Magnetic moments of Li5CoF8 (R-3m)

The starting structure is that of Li5CuF8 (R-3m), with Cu replaced by Co.

Method
VASP relaxed the atoms and the lattice in PBE+U, with PBE PAW potentials (Li_sv, F, Co), a 520 eV cutoff, Gaussian smearing of 0.05 eV, U = 3.32 eV on Co d and 4×4×3 k-points along the computed cell's own vectors. r2SCAN was run once at that geometry, with no U, from the same starting spins. The spins are collinear and spin–orbit coupling is left out, so no moment has an orbital part. An atom's moment is the part within a sphere round it, so the atoms' moments needn't add up to the cell's. In a test, such moments on V to Ni lay typically 0.2 to 0.4 μB from measured ordered moments. In a test, a search of spin orders like the one below ended with antiparallel spins for three in four known antiferromagnets, and with parallel ones for seven in eight ferromagnets.

Computing times, on virtual CPUs of a shared Intel Xeon server
Method | k-points | Work | Runs | Total CPU time
PBE+U (VASP) | 4×4×3 | 1 cell of 28 atoms, relaxed | 17 | 7.2 h
r2SCAN (VASP) | 4×4×3 | 1 cell of 28 atoms, fixed geometry | 1 | 92 min
A total includes any relaxation, mostly from another method's geometry, and further runs for band edges, spin states, other properties or references, whose cells and meshes can differ.

The PBE+U formation energy is against the pure elements, each relaxed by the same method but with no U on Co. It includes the fitted corrections of Wang et al. (2021) that the Materials Project uses: −0.462 eV for each F and −1.638 eV for each Co. In a test on known compounds, such values lay typically 0.05 eV per atom from measured enthalpies, and over 0.18 in one case of ten. It doesn't show whether the crystal is stable against other compounds.

Structure
The crystal is trigonal (R-3m). Its 28-atom cell in extended XYZ format, in Å:
28
Lattice="2.9186 -5.0552 0 -2.9186 -1.6851 -4.895 5.8373 3.3701 -4.895" pbc="T T T"
Li 0 0 -2.073
Li 1.459 0.843 -4.895
Li 4.378 0.843 -4.895
Li 2.919 1.685 -7.717
Li 5.837 -1.685 -4.895
Li 2.919 -1.685 -6.968
Li 1.459 -2.528 0
Li 1.459 -4.213 -4.895
Li 2.919 -1.685 -2.822
Li 0 -1.685 -4.895
F 2.919 -3.481 -6.226
F 0 0 -3.925
F 1.364 -0.787 -6.226
F 1.364 0.787 -8.459
F 1.555 0.898 -1.331
F 4.474 -2.583 -3.564
F 2.919 1.685 -5.865
F 2.919 0.111 -3.564
F 0 -1.796 -1.331
F 5.837 0 -3.925
F 1.364 -4.157 -1.331
F 1.364 -2.583 -3.564
F 4.474 -0.787 -6.226
F 4.474 0.787 -8.459
F 0 -3.37 -5.865
F 5.837 -1.575 -8.459
Co 2.919 1.685 -2.447
Co 0 -3.37 -2.447

Spin moments in μB, in the same order of atoms:
PBE+U: 0.00 0.00 0.00 0.00 0.00 0.00 0.00 0.00 0.00 0.00 0.11 0.00 0.11 0.11 0.11 0.11 0.00 0.11 −0.11 0.00 −0.11 −0.11 −0.11 −0.11 0.00 −0.11 3.26 −3.26
r2SCAN: 0.00 0.00 0.00 0.00 0.00 0.00 0.00 0.00 0.00 0.00 0.12 0.00 0.12 0.12 0.12 0.12 0.00 0.12 −0.12 0.00 −0.12 −0.12 −0.12 −0.12 0.00 −0.12 3.22 −3.22

Results
Property | Method and value
Net spin moment of the 28-atom cell | PBE+U gives 0.00 μB, r2SCAN gives 0.00 μB
Formation energy | PBE+U gives −2.927 eV/atom
Volume | PBE+U gives 10.32 Å³ per atom

In PBE+U the state given has antiparallel spins that cancel, and a gap at the computed k-points. Its spins started with sizes of 4 μB on Co. The cell was doubled to hold this order. The crystal was first relaxed from a start with parallel spins, and two other patterns of signs were then tried at that geometry. The lower lay 2 meV per atom of Co below the first state, so it was relaxed in its turn and is the one given. The first had parallel spins, with a net moment of 8.00 μB for this cell. So small a difference leaves the true order open. The same was done from low starting moments on Co, which ended 15 meV per atom higher, with no moment on Co. The relaxation kept the symmetry of the atoms and their starting spins. Any distortions of under 0.02 Å were then averaged out.